Relaxed structures from a DFT study of Zr on Si's site in Si3N4 (P31c)

They can include metastable forms and reference structures, such as a clean host or a free molecule. Learned potentials proposed many of the starting structures, and made any amorphous part.

A periodic cell (N48Si35Zr, charge -2, net moment 2 μB), relaxed in DD-RSH-CAM:
84
Lattice="3.8763 -6.7139 5.6197 -7.7525 0 5.6197 -3.8763 -6.7139 -5.6197" pbc="T T T"
Si -5.467 -7.034 -3.977
N -3.737 -6.824 -4.011
N -2.645 -8.899 -2.593
N -2.596 -4.578 -2.609
N -6.413 -6.797 -2.511
N -5.022 -9.319 -1.295
N -8.813 -6.392 -1.254
N -1.033 -6.344 -1.277
N -5.62 -4.356 -1.261
N -1.155 -2.613 -1.278
Si -3.567 -8.361 -1.201
N -3.901 -6.643 -1.235
Si -5.536 -6.09 -1.19
Si -2.571 -5.54 -1.167
Si -6.15 -9.576 -0.008
Si -7.955 -7.253 -0.008
Si -0.204 -7.184 -0.004
Si -5.248 -3.25 -0.012
Si -2.303 -2.809 0.033
Zr -1.263 -10.117 0.198
N -2.743 -8.648 0.21
N -6.323 -6.712 0.221
N -2.685 -4.52 0.214
N -5.569 -9.005 1.542
N -8.73 -7.049 1.541
N -1.059 -6.978 1.514
N -5.043 -4.055 1.521
N -1.677 -2.223 1.535
Si -10.238 -7.921 1.635
Si -2.599 -7.798 1.643
Si -5.506 -7.261 1.644
Si -3.569 -4.964 1.638
Si 0.337 -11.829 1.686
N -1.344 -11.684 1.747
N -3.902 -6.642 1.677
N -3.883 -11.19 2.511
N -7.747 -4.464 2.496
N -0.029 -4.477 2.456
Si -2.264 -10.544 2.735
Si -4.11 -12.871 2.835
Si -5.203 -10.147 2.816
Si -0.242 -6.161 2.793
Si -7.972 -6.148 2.816
Si 1.558 -3.876 2.767
Si -6.18 -3.809 2.786
Si -9.089 -3.416 2.802
Si -1.347 -3.384 2.771
N -6.497 -11.31 3.01
N -2.729 -8.81 3.031
N 1.347 -6.824 2.976
N -6.328 -6.656 3.032
N -2.625 -4.561 3.016
N -6.559 -2.133 3.007
N 2.196 -4.599 4.134
N -1.039 -6.389 4.336
N -5.53 -4.373 4.296
Si -6.484 -12.303 4.436
N -5.011 -9.353 4.355
Si 2.219 -6.245 4.351
Si -5.496 -6.097 4.446
Si -2.56 -5.56 4.435
Si -3.572 -8.395 4.451
N -3.879 -6.682 4.471
Si -7.423 -1.719 4.454
N -7.596 -8.765 5.211
N -0.024 -8.943 5.315
N -3.843 -2.218 5.297
Si -6.18 -9.568 5.618
Si -0.236 -7.265 5.615
Si -5.174 -3.271 5.578
N -6.666 -11.255 5.803
N -2.628 -8.783 5.834
N 1.413 -6.811 5.756
N -2.671 -4.547 5.822
N -6.449 -2.143 5.799
N -6.318 -6.604 5.857
N -5.498 -9.019 7.121
N -5.028 -4.08 7.099
Si -5.514 -7.283 7.223
N -1.042 -6.995 7.152
Si -2.568 -7.81 7.257
N -3.885 -6.689 7.267
Si -3.566 -4.989 7.252
N -3.879 -6.757 10.048
